Relaxed structures: SrNiSn3

In SrNiSn3, one Sr atom in 5 was replaced by K, Ca or Zr. All runs used one cell of 25 atoms, in which the atoms and the lattice relaxed.

SrNiSn3 (I4mm), relaxed in HSE06:
{"group": "I4mm", "cell": {"a": 4.728, "c": 10.923}, "sites": [["Ni", "2a", 0, 0, 0.3415], ["Sn", "2a", 0, 0, 0.5697], ["Sn", "4b", 0, 0.5, 0.2503], ["Sr", "2a", 0, 0, 0.0003]]}

K substituting for Sr in SrNiSn3 (I4mm), 1 in 5, relaxed in r2SCAN:
{"group": "I4", "cell": {"a": 10.583, "c": 10.982}, "sites": [["K", "2a", 0, 0, 0.8057], ["Ni", "2a", 0, 0, 0.4541], ["Ni", "8c", 0.1014, 0.6977, 0.9585], ["Sn", "2a", 0, 0, 0.2274], ["Sn", "4b", 0, 0.5, 0.0508], ["Sn", "8c", 0.0986, 0.1992, 0.5505], ["Sn", "8c", 0.1005, 0.2015, 0.0479], ["Sn", "8c", 0.1007, 0.7018, 0.7317], ["Sr", "8c", 0.0994, 0.7001, 0.2992]]}

K substituting for Sr in SrNiSn3 (I4mm), 1 in 5, relaxed in PBEsol:
{"group": "I4", "cell": {"a": 10.51, "c": 10.878}, "sites": [["K", "2a", 0, 0, 0.8053], ["Ni", "2a", 0, 0, 0.4545], ["Ni", "8c", 0.1012, 0.6978, 0.9592], ["Sn", "2a", 0, 0, 0.2277], ["Sn", "4b", 0, 0.5, 0.0507], ["Sn", "8c", 0.0986, 0.1992, 0.55], ["Sn", "8c", 0.1007, 0.2017, 0.0476], ["Sn", "8c", 0.1007, 0.7017, 0.7323], ["Sr", "8c", 0.0993, 0.7002, 0.2987]]}

K substituting for Sr in SrNiSn3 (I4mm), 1 in 5, relaxed in HSE06:
{"group": "I4", "cell": {"a": 10.551, "c": 10.998}, "sites": [["K", "2a", 0, 0, 0.8063], ["Ni", "2a", 0, 0, 0.4539], ["Ni", "8c", 0.1013, 0.6977, 0.9585], ["Sn", "2a", 0, 0, 0.227], ["Sn", "4b", 0, 0.5, 0.0508], ["Sn", "8c", 0.0986, 0.1992, 0.5503], ["Sn", "8c", 0.1007, 0.2016, 0.0478], ["Sn", "8c", 0.1007, 0.702, 0.7316], ["Sr", "8c", 0.0991, 0.7001, 0.2995]]}

Ca substituting for Sr in SrNiSn3 (I4mm), 1 in 5, relaxed in r2SCAN:
{"group": "I4", "cell": {"a": 10.574, "c": 10.908}, "sites": [["Ca", "2a", 0, 0, 0.7945], ["Ni", "2a", 0, 0, 0.4585], ["Ni", "8c", 0.0997, 0.6998, 0.9586], ["Sn", "2a", 0, 0, 0.2308], ["Sn", "4b", 0, 0.5, 0.0513], ["Sn", "8c", 0.0991, 0.7031, 0.7314], ["Sn", "8c", 0.0995, 0.1986, 0.0484], ["Sn", "8c", 0.1002, 0.1995, 0.5504], ["Sr", "8c", 0.0984, 0.6999, 0.2995]]}

Ca substituting for Sr in SrNiSn3 (I4mm), 1 in 5, relaxed in PBEsol:
{"group": "I4", "cell": {"a": 10.503, "c": 10.801}, "sites": [["Ca", "2a", 0, 0, 0.7946], ["Ni", "2a", 0, 0, 0.459], ["Ni", "8c", 0.0997, 0.6996, 0.9593], ["Sn", "2a", 0, 0, 0.2311], ["Sn", "4b", 0, 0.5, 0.0511], ["Sn", "8c", 0.0993, 0.703, 0.7319], ["Sn", "8c", 0.0997, 0.1988, 0.0482], ["Sn", "8c", 0.1001, 0.1995, 0.5499], ["Sr", "8c", 0.0985, 0.6999, 0.299]]}

Ca substituting for Sr in SrNiSn3 (I4mm), 1 in 5, relaxed in HSE06:
{"group": "I4", "cell": {"a": 10.546, "c": 10.911}, "sites": [["Ca", "2a", 0, 0, 0.7962], ["Ni", "2a", 0, 0, 0.4583], ["Ni", "8c", 0.0997, 0.6998, 0.9587], ["Sn", "2a", 0, 0, 0.2302], ["Sn", "4b", 0, 0.5, 0.0512], ["Sn", "8c", 0.0991, 0.703, 0.7312], ["Sn", "8c", 0.0996, 0.1988, 0.0485], ["Sn", "8c", 0.1002, 0.1994, 0.5501], ["Sr", "8c", 0.0985, 0.7, 0.2997]]}

Zr substituting for Sr in SrNiSn3 (I4mm), 1 in 5, relaxed in r2SCAN:
{"group": "I4", "cell": {"a": 10.619, "c": 10.814}, "sites": [["Ni", "2a", 0, 0, 0.4694], ["Ni", "8c", 0.0958, 0.6995, 0.9642], ["Sn", "2a", 0, 0, 0.2356], ["Sn", "4b", 0, 0.5, 0.0574], ["Sn", "8c", 0.0965, 0.7122, 0.7346], ["Sn", "8c", 0.1012, 0.1973, 0.0529], ["Sn", "8c", 0.1039, 0.2036, 0.547], ["Sr", "8c", 0.0934, 0.697, 0.3008], ["Zr", "2a", 0, 0, 0.7218]]}

Zr substituting for Sr in SrNiSn3 (I4mm), 1 in 5, relaxed in PBEsol:
{"group": "I4", "cell": {"a": 10.545, "c": 10.675}, "sites": [["Ni", "2a", 0, 0, 0.4686], ["Ni", "8c", 0.0965, 0.699, 0.9647], ["Sn", "2a", 0, 0, 0.2355], ["Sn", "4b", 0, 0.5, 0.0571], ["Sn", "8c", 0.0971, 0.712, 0.7347], ["Sn", "8c", 0.1008, 0.1972, 0.0513], ["Sn", "8c", 0.1028, 0.2021, 0.5468], ["Sr", "8c", 0.0937, 0.6972, 0.3], ["Zr", "2a", 0, 0, 0.7317]]}

Zr substituting for Sr in SrNiSn3 (I4mm), 1 in 5, relaxed in HSE06:
{"group": "I4", "cell": {"a": 10.602, "c": 10.776}, "sites": [["Ni", "2a", 0, 0, 0.4691], ["Ni", "8c", 0.0964, 0.6991, 0.9651], ["Sn", "2a", 0, 0, 0.2348], ["Sn", "4b", 0, 0.5, 0.0572], ["Sn", "8c", 0.0962, 0.7123, 0.7344], ["Sn", "8c", 0.1009, 0.1974, 0.0521], ["Sn", "8c", 0.1039, 0.2025, 0.5471], ["Sr", "8c", 0.0931, 0.6973, 0.3005], ["Zr", "2a", 0, 0, 0.7257]]}
